Relaxed structures: Be5CdO6

One point defect at a time was put into Be5CdO6: Be vacancy (site 1 of 5); Be vacancy (site 3 of 5); O vacancy (site 5 of 6). The perfect cell has 36 atoms. Its lattice was held, and the atoms relaxed.

A neutral Be vacancy (site 1 of 5) in Be5CdO6 (Cm), 36-atom cell, spin-polarized, relaxed in LDA:
35
Lattice="-4.9488 -4.1113 0.3773 4.9488 -4.1113 -0.3773 -2.1493 0 7.3053" pbc="T T T"
Be 2.587 -5.481 0.09
Be 2.587 -2.741 0.09
Be -2.359 -4.111 0.436
Be 0.443 -6.84 0.66
Be 0.443 -1.383 0.66
O 0.375 -5.63 1.653
Be 3.864 -4.111 1.7
O 0.375 -2.593 1.653
O -4.616 -4.111 1.907
O -1.82 -6.852 2.087
Be -1.043 -5.478 2.059
O -1.794 -4.111 2.061
Be -1.043 -2.745 2.059
O -1.82 -1.37 2.087
Cd 1.668 -5.472 3.311
Cd 1.668 -2.75 3.311
Cd -3.289 -4.111 3.668
O 0.685 -4.111 4.7
O 3.297 -4.111 4.754
O -4.268 -5.49 5.067
O -1.653 -5.486 5.106
O -4.268 -2.733 5.067
O -1.653 -2.737 5.106
Be -0.776 -6.846 5.409
Be -0.793 -4.111 5.415
Be -0.776 -1.377 5.409
Be 1.955 -4.111 5.718
Be -2.97 -5.49 6.076
Be -2.97 -2.732 6.076
O -3.192 -4.111 6.84
O -3.028 -6.839 6.982
O -0.231 -4.111 6.958
O -3.028 -1.384 6.982
O -5.317 -5.486 7.441
O -5.317 -2.736 7.441

A neutral Be vacancy (site 3 of 5) in Be5CdO6 (Cm), 36-atom cell, spin-polarized, relaxed in LDA:
35
Lattice="-4.9488 -4.1113 0.3773 4.9488 -4.1113 -0.3773 -2.1493 0 7.3053" pbc="T T T"
Be 2.633 -5.493 0.059
Be 2.633 -2.73 0.059
Be -2.334 -4.111 0.462
Be 0.424 -6.857 0.631
Be 0.424 -1.365 0.631
Be 0.471 -4.111 0.653
O 0.384 -5.477 1.562
O 0.384 -2.746 1.562
Be 3.865 -4.111 1.774
O -4.634 -4.111 1.916
O -1.8 -6.835 2.137
Be -1.028 -5.464 2.149
O -1.82 -4.111 2.089
Be -1.028 -2.758 2.149
O -1.8 -1.388 2.137
Cd 1.752 -5.443 3.429
Cd 1.752 -2.779 3.429
Cd -3.325 -4.111 3.673
O 0.269 -4.111 4.204
O 3.478 -4.111 4.485
O -4.263 -5.509 5.068
O -1.674 -5.499 5.143
O -4.263 -2.714 5.068
O -1.674 -2.724 5.143
Be -0.773 -6.851 5.401
Be -0.806 -4.111 5.363
Be -0.773 -1.372 5.401
Be -2.994 -5.475 6.098
Be -2.994 -2.747 6.098
O -3.033 -4.111 6.986
O -0.323 -4.111 7.031
O -3.045 -6.703 7.069
O -3.045 -1.52 7.069
O -5.319 -5.465 7.434
O -5.319 -2.757 7.434

A neutral O vacancy (site 5 of 6) in Be5CdO6 (Cm), 36-atom cell, relaxed in LDA:
35
Lattice="-4.9488 -4.1113 0.3773 4.9488 -4.1113 -0.3773 -2.1493 0 7.3053" pbc="T T T"
Be 2.633 -2.729 0.086
Be -2.315 -4.123 0.463
Be 0.376 -1.37 0.64
Be 0.399 -6.837 0.652
Be 0.399 -4.126 0.652
O 0.2 -2.718 1.542
O 0.31 -5.482 1.557
Be 3.786 -4.091 1.833
O -4.749 -4.134 1.919
O -1.85 -6.825 2.15
O -1.85 -4.139 2.15
Be -1.054 -5.482 2.211
Be -1.163 -2.761 2.211
Cd 2.114 -5.482 3.148
Cd 1.536 -2.764 3.299
Cd -3.412 -4.088 3.676
O 0.732 -4.175 4.635
O 3.369 -4.105 4.806
O -4.217 -2.677 5.013
O -4.243 -5.482 5.083
O -1.601 -5.482 5.128
O -1.579 -2.747 5.183
Be -0.724 -6.852 5.289
Be -0.724 -4.111 5.289
Be -0.711 -1.37 5.432
Be 1.971 -4.099 5.636
Be -2.967 -5.482 6.039
Be -2.978 -2.753 6.014
O -3.043 -6.848 6.969
O -3.043 -4.115 6.969
O -3.058 -1.37 6.956
Be 0.404 -5.482 7.079
O -0.335 -4.11 7.133
O -5.309 -5.482 7.506
O -5.284 -2.742 7.51
